Computed properties of NbPd2Pt (P4/mmm)

This crystal was built from VPt3 (Pm-3m) by replacing 66.7% of the Pt by Pd in an ordered pattern, then replacing V by Nb.

Method
We optimised the atoms and lattice with plane-wave r2SCAN in our DFT code, keeping the symmetry. For comparison we relaxed it with the hybrid HSE06 (our DFT code), PBEsol (our DFT code) and the machine-learned potential MACE-MPA-0.

Computing times, on virtual CPUs of a shared AMD EPYC server
Method | k-points | One run
r2SCAN (our DFT code) | 10×10×9 | 40 s on 1 CPU
r2SCAN (VASP) | 10×10×9 | not given
PBEsol (our DFT code) | 10×10×9 | 23 s on 1 CPU
r2SCAN+SOC (VASP) | 10×10×9 | not given
revTPSS (VASP) | 10×10×9 | not given
MS-B86bl (VASP) | 10×10×9 | not given
HISS (our DFT code) | 8×8×7 | 65 s on 2 CPUs
HSE06 (our DFT code) | 8×8×7 | 69 s on 2 CPUs
MACE-MPA-0 | n/a | under 1 s on 1 CPU
PBEsol+DMFT (w2dynamics) | 16×16×14 | not given
One run is the wall time to compute the 4-atom cell from scratch, at fixed geometry with those k-points, plus any analysis of its bands, orbitals and charges, which differs between methods. DMFT's k-points and times are for primitive cells, which can have fewer atoms, and one run covers its bands and all the iterations of its loop.

The Fermi velocity is from interpolated bands, which at times puts it 10 to 20% too low. HSE06 tends to make a metal's bands too wide and its moments too large, so a GGA is often nearer to measurement. The density of states is a broadened average over interpolated bands, and can be 20% or more from the value at the Fermi level itself.

Properties
Formation energy (eV/atom): r2SCAN gives −0.412, HSE06 gives −0.486, PBEsol gives −0.418, MACE-MPA-0 gives −0.379
Volume per atom (Å³): r2SCAN gives 15.46, HSE06 gives 15.32, PBEsol gives 15.16, MACE-MPA-0 gives 15.84
Bulk modulus (GPa): HSE06 gives 231, PBEsol gives 241, MACE-MPA-0 gives 185
Density of states at E_F (states/eV per atom): r2SCAN gives 1.32, HSE06 gives 1.00, PBEsol gives 1.45
Shear modulus (GPa): HSE06 gives 74, PBEsol gives 78, MACE-MPA-0 gives 75
Debye temperature from elasticity (K): HSE06 gives 314, PBEsol gives 323, MACE-MPA-0 gives 317
Highest phonon at Γ (cm⁻¹): r2SCAN gives 199, HSE06 gives 205, PBEsol gives 203, MACE-MPA-0 gives 191
Mean Fermi velocity (10⁵ m/s): r2SCAN gives 2.5, HSE06 gives 3.0, PBEsol gives 2.3

It has no band gap in r2SCAN. It has none in HISS or HSE06 either. Dynamical mean-field theory (PBEsol+DMFT in w2dynamics; U = 3 eV and J = 0.48 eV on Nb d; U = 5.1 eV and J = 0.7 eV on Pd d) describes the paramagnet at 600 K. Such results depend on U and J. The paramagnet is a Fermi liquid. It has a mass enhancement of 1.3 and no large unscreened d moment.

Stability
At 0 K, r2SCAN finds no imaginary vibration at the zone centre.

Structure
The crystal is tetragonal, P4/mmm (No. 123), with a = 3.914 Å, c = 4.036 Å. Its sites are Nb 1a (0, 0, 0); Pd 2e (0, 1/2, 1/2); Pt 1c (1/2, 1/2, 0).